Relaxed structures: Ge

The crystal structure of Ge was changed from diamond to C2/c, β-tin, Immm or I4/mmm. The composition was held, and the atoms and the lattice relaxed within each structure's symmetry.

Ge (C2/m), relaxed in PBEsol (GPAW):
{"group": "C2/m", "cell": {"a": 4.331, "b": 3.786, "c": 3.111, "beta": 133.73}, "sites": [["Ge", "2b", 0, 0.5, 0]]}

Ge (I4/mmm), started as Immm, unstable to distortion according to a learned potential, relaxed in PBEsol (GPAW):
{"group": "I4/mmm", "cell": {"a": 3.184, "c": 3.602}, "sites": [["Ge", "2a", 0, 0, 0]]}
